Relaxed structures: InGaSSe

In InGaSSe, every In atom was replaced by Ag or Au. Each began in the structure of InGaSSe, and the atoms and the lattice relaxed within its symmetry.

InGaSSe (Cm), relaxed in LDA (SIESTA):
{"group": "Cm", "cell": {"a": 10.954, "b": 3.873, "c": 4.489, "beta": 109.92}, "sites": [["Ga", "2a", 0.1212, 0, 0.9666], ["In", "2a", 0.3968, 0.5, 0.0472], ["S", "2a", 0.3321, 0, 0.3408], ["Se", "2a", 0.1498, 0.5, 0.6455]]}

AgGaSSe (started in Amm2), unstable to distortion according to a learned potential, relaxed in LDA (SIESTA):
{"group": "Cm", "cell": {"a": 12.446, "b": 3.545, "c": 3.571, "beta": 90.01}, "sites": [["Ag", "2a", 0.128, 0, 0.7499], ["Ga", "2a", 0.3321, 0.5, 0.2502], ["S", "2a", 0.1453, 0.5, 0.2499], ["Se", "2a", 0.3946, 0, 0.75]]}

AgGaSSe (Cm), held on the lattice of InGaSSe, relaxed in PBE+D3(BJ) (VASP):
{"group": "Cm", "cell": {"a": 11.026, "b": 3.879, "c": 4.62, "beta": 110.11}, "sites": [["Ag", "2a", 0.3856, 0.5, 0.9834], ["Ga", "2a", 0.1373, 0, 0.014], ["S", "2a", 0.3488, 0, 0.3286], ["Se", "2a", 0.1283, 0.5, 0.674]]}

AgGaSSe (Cm), held on the lattice of InGaSSe, relaxed in LDA (SIESTA):
{"group": "Cm", "cell": {"a": 10.953, "b": 3.876, "c": 4.485, "beta": 109.89}, "sites": [["Ag", "2a", 0.3849, 0.5, 0.971], ["Ga", "2a", 0.1319, 0, 0.0352], ["S", "2a", 0.3534, 0, 0.3125], ["Se", "2a", 0.1297, 0.5, 0.6813]]}
